Relaxed structures: TaNO

A uniaxial stress strained TaNO along [100]. Positive strain is tensile. The atoms and the rest of the lattice relaxed, so that the only stress is the imposed one.

TaNO (P21/c), +1% uniaxial strain along [100], relaxed in PBE (VASP):
{"group": "P2_1/c", "cell": {"a": 5.058, "b": 5.054, "c": 5.219, "beta": 100.12}, "sites": [["N", "4e", 0.4448, 0.7448, 0.979], ["O", "4e", 0.0619, 0.1758, 0.8482], ["Ta", "4e", 0.2932, 0.0461, 0.2158]]}

TaNO (P21/c), +2% uniaxial strain along [100], relaxed in PBE (VASP):
{"group": "P2_1/c", "cell": {"a": 5.108, "b": 5.042, "c": 5.212, "beta": 100.55}, "sites": [["N", "4e", 0.446, 0.7455, 0.9788], ["O", "4e", 0.0616, 0.1769, 0.8489], ["Ta", "4e", 0.2929, 0.0466, 0.2155]]}

TaNO (P21/c), +3% uniaxial strain along [100], relaxed in PBE (VASP):
{"group": "P2_1/c", "cell": {"a": 5.159, "b": 5.03, "c": 5.207, "beta": 100.99}, "sites": [["N", "4e", 0.447, 0.7463, 0.9784], ["O", "4e", 0.0615, 0.1783, 0.85], ["Ta", "4e", 0.2927, 0.0472, 0.2153]]}

TaNO (P21/c), +3% uniaxial strain along [100], other dimensions held, relaxed in PBE (VASP):
{"group": "P2_1/c", "cell": {"a": 5.159, "b": 5.066, "c": 5.231, "beta": 99.99}, "sites": [["N", "4e", 0.4488, 0.7451, 0.9768], ["O", "4e", 0.0622, 0.1783, 0.8511], ["Ta", "4e", 0.2925, 0.0474, 0.2163]]}
